Tetragonal Rh4Pt from first principles

The starting structure is a calculated one from the Alexandria database (agm003195096).

Structure relaxed by r2SCAN in our DFT code. Also run on that structure: the hybrid HSE06 (our DFT code). Relaxed separately: PBEsol (our DFT code) and the machine-learned potential PET-OMat-S.

Computing times, on virtual CPUs of a shared AMD EPYC server
Method | k-points | One run
r2SCAN (our DFT code) | 11×11×11 | 57 s on 1 CPU
r2SCAN (VASP) | 11×11×11 | not given
PBEsol (our DFT code) | 11×11×11 | 42 s on 1 CPU
r2SCAN+SOC (our DFT code) | 11×11×11 | 2 min on 2 CPUs
HSE06 (our DFT code) | 10×10×10 | 40 s on 8 CPUs
PET-OMat-S | n/a | under 1 s on 1 CPU
One run is the wall time to compute the 5-atom cell from scratch, at fixed geometry with those k-points, plus any analysis of its bands, orbitals and charges, which differs between methods.

HSE06 tends to make a metal's bands too wide and its moments too large, so a GGA is often nearer to measurement. The density of states is a broadened average over interpolated bands, and can be 20% or more from the value at the Fermi level itself.

data_Rh4Pt
_symmetry_space_group_name_H-M 'I4/m'
_symmetry_Int_Tables_number 87
_cell_length_a 6.053
_cell_length_b 6.053
_cell_length_c 3.828
_cell_angle_alpha 90
_cell_angle_beta 90
_cell_angle_gamma 90
loop_
_atom_site_label
_atom_site_fract_x
_atom_site_fract_y
_atom_site_fract_z
Rh1 0.1982 0.4018 0
Pt1 0 0 0

Property | r2SCAN | HSE06 | PBEsol | PET-OMat-S
Formation energy (eV/atom) | −0.019 | n/a | −0.017 | −0.021
Volume per atom (Å³) | 14.03 | n/a | 13.80 | 14.34
Bulk modulus (GPa) | n/a | n/a | 295 | 245
Density of states at E_F (states/eV per atom) | 1.39 | 0.96 | 1.41 | n/a
Shear modulus (GPa) | n/a | n/a | 161 | 133
Debye temperature from elasticity (K) | n/a | n/a | 458 | 419
Highest phonon at Γ (cm⁻¹) | n/a | n/a | 216 | 195

It has no band gap in r2SCAN, and the states at the Fermi level are mainly Rh d. It has none in HSE06 either.

At 0 K, PBEsol finds no imaginary vibration at the zone centre.